Relaxed structures: PtPdSi2

In strained PtPdSi2, one Pd atom in 8 was replaced by Fe, Cd or Au. All runs used one cell of 32 atoms, in which the atoms and the lattice normal to the strained plane relaxed.

PtPdSi2 (P21/m), under -3% of biaxial strain in the (010) plane (on the ordered crystal's own axes), relaxed in PBEsol:
{"group": "P2_1/m", "cell": {"a": 5.376, "b": 3.686, "c": 5.799, "beta": 90.12}, "sites": [["Pd", "2e", 0.4956, 0.75, 0.313], ["Pt", "2e", 0.0044, 0.25, 0.809], ["Si", "2e", 0.1734, 0.25, 0.4091], ["Si", "2e", 0.3243, 0.75, 0.9098]]}

Fe substituting for Pd in PtPdSi2 (P21/m), under -3% of biaxial strain in the (010) plane (on the ordered crystal's own axes), 1 in 8, relaxed in PBEsol:
32
Lattice="-5.7876 -5.3761 0 -5.8101 5.3764 0 -0.0113 5.3763 -7.2874" pbc="T T T"
Pd -7.612 2.719 -6.376
Si -5.278 3.658 -6.376
Pt -6.925 5.416 -6.376
Pt -1.124 5.4 -6.376
Si -3.436 6.312 -6.376
Si -9.152 6.42 -6.376
Fe -7.573 8.095 -6.376
Si -5.415 8.92 -6.376
Pt -4.673 -0.034 -4.593
Si -6.301 1.739 -4.561
Pd -9.798 2.667 -4.56
Pd -3.98 2.662 -4.56
Si -8.189 4.444 -4.553
Si -2.356 4.361 -4.615
Si -6.389 7.174 -4.633
Pt -4.715 5.379 -4.546
Pt -6.919 0.019 -2.765
Pd -7.616 2.705 -2.754
Si -5.277 -1.735 -2.729
Si -9.221 0.916 -2.734
Si -3.422 0.916 -2.732
Pd -1.817 2.704 -2.711
Si -5.288 3.641 -2.737
Pt -6.93 5.395 -2.701
Si -6.29 -3.637 -0.905
Pd -3.968 -2.715 -0.906
Si -2.344 -1.015 -0.851
Si -8.177 -0.933 -0.912
Pt -10.472 -0.034 -0.873
Pt -4.704 0.002 -0.919
Pd -3.999 2.667 -0.906
Si -6.378 1.798 -0.832

Cd substituting for Pd in PtPdSi2 (P21/m), under -3% of biaxial strain in the (010) plane (on the ordered crystal's own axes), 1 in 8, relaxed in PBEsol:
32
Lattice="-5.7876 -5.3761 0 -5.8101 5.3764 0 -0.0113 5.3763 -7.4749" pbc="T T T"
Pd -7.59 2.695 -6.541
Si -5.289 3.641 -6.541
Pt -6.945 5.421 -6.541
Pt -1.137 5.352 -6.541
Si -9.344 6.174 -6.541
Si -3.432 6.298 -6.541
Cd -7.747 8.111 -6.541
Si -5.216 9.014 -6.541
Si -6.35 1.737 -4.656
Pd -9.731 2.66 -4.664
Pd -4.021 2.667 -4.666
Si -8.158 4.45 -4.676
Pt -4.696 5.346 -4.684
Pt -4.715 -0.039 -4.641
Si -2.4 4.518 -4.585
Si -6.259 7.123 -4.617
Si -5.263 -1.748 -2.808
Pt -6.898 0.029 -2.772
Si -9.239 0.95 -2.79
Si -3.441 0.95 -2.816
Pd -7.612 2.72 -2.768
Pd -1.813 2.72 -2.838
Si -5.274 3.628 -2.798
Pt -6.909 5.406 -2.835
Si -6.339 -3.64 -0.95
Si -2.389 -0.859 -1.021
Pt -10.514 -0.039 -0.965
Si -6.247 1.747 -0.989
Pd -4.01 -2.71 -0.94
Si -8.146 -0.926 -0.93
Pt -4.685 -0.031 -0.922
Pd -3.932 2.66 -0.942

Au substituting for Pd in PtPdSi2 (P21/m), under -3% of biaxial strain in the (010) plane (on the ordered crystal's own axes), 1 in 8, relaxed in PBEsol:
32
Lattice="-5.7876 -5.3761 0 -5.8101 5.3764 0 -0.0113 5.3763 -7.4276" pbc="T T T"
Pd -7.63 2.701 -6.499
Si -5.291 3.619 -6.499
Pt -6.915 5.383 -6.499
Pt -1.121 5.393 -6.499
Si -9.276 6.255 -6.499
Si -3.446 6.301 -6.499
Au -7.644 8.078 -6.499
Si -5.231 9.048 -6.499
Pt -4.698 -0.02 -4.628
Si -6.334 1.747 -4.648
Pd -9.785 2.666 -4.642
Pd -3.993 2.669 -4.634
Si -8.172 4.446 -4.644
Si -2.392 4.478 -4.61
Pt -4.701 5.346 -4.648
Si -6.31 7.111 -4.587
Si -5.269 -1.746 -2.787
Pt -6.903 0.024 -2.775
Si -9.234 0.939 -2.786
Si -3.436 0.939 -2.785
Pd -7.623 2.715 -2.797
Pd -1.825 2.715 -2.774
Si -5.28 3.631 -2.784
Pt -6.914 5.401 -2.796
Si -2.381 -0.898 -0.961
Si -6.299 1.735 -0.984
Si -6.323 -3.63 -0.923
Pd -3.981 -2.707 -0.936
Si -8.161 -0.931 -0.927
Pt -10.497 -0.019 -0.942
Pt -4.69 -0.031 -0.922
Pd -3.986 2.666 -0.928
